Crystal record: Sc2SnSiO7 (Cm)

Sc2SnSiO7 was derived from In2GeSiO7 (Cm; itself made from In2Ge2O7 by substitution) by replacing In by Sc, then replacing Ge by Sn.

PBEsol: plane-wave DFT (VASP), gave the structure
HSEsol: hybrid DFT (VASP), at the PBEsol geometry
MACE-MPA-0+D3(BJ): machine-learned potential, relaxed for itself

Computing times, on virtual CPUs of a shared server
Method | k-points | One run
PBEsol (VASP) | 5×5×5 | 4.1 min on 1 CPU
HSEsol (VASP) | 3×3×3 | 7.5 min on 6 CPUs
MACE-MPA-0+D3(BJ) | n/a | under 1 s on 1 CPU
One run is the wall time to compute the 11-atom cell from scratch, at fixed geometry with those k-points, plus any analysis of its bands, orbitals and charges, which differs between methods.

In PBEsol, the valence edge lies off the points of symmetry and was only roughly located, which at times puts the hole mass 10% or more off.

Property | Method and value
Band gap (eV) | PBEsol gives 3.94, HSEsol gives 5.67
Formation energy (eV/atom) | PBEsol gives −2.858, MACE-MPA-0+D3(BJ) gives −2.985
Volume per atom (Å³) | PBEsol gives 12.87, MACE-MPA-0+D3(BJ) gives 13.00
Bulk modulus (GPa) | MACE-MPA-0+D3(BJ) gives 118
Harmonic-mean electron mass (m_e) | PBEsol gives 0.612
Harmonic-mean hole mass (m_e) | PBEsol gives 2.15

In PBEsol the gap is indirect; the valence edge is mainly O p.

At 0 K, MACE-MPA-0+D3(BJ) finds no imaginary vibration at the zone centre.

The crystal is monoclinic (Cm). Its primitive cell in POSCAR format:
Sc2SnSiO7
1.0
-3.2431 -4.3691 0.0047
-3.2431 4.3691 0.0047
1.0363 0 -4.9967
O Si Sn Sc
7 1 1 2
Direct
0.9433 0.5669 0.806
0.3848 0.0743 0.2222
0.0743 0.3848 0.2222
0.5669 0.9433 0.806
0.0271 0.0271 0.549
0.6023 0.6023 0.2093
0.4267 0.4267 0.676
0.2264 0.2264 0.4076
0.7363 0.7363 0.5911
0.3092 0.7028 0.0053
0.7028 0.3092 0.0053

Sc has 6 O at 2.00 to 2.39 Å; Si has 4 O at 1.60 to 1.68 Å; Sn has 5 O at 1.94 to 2.14 Å.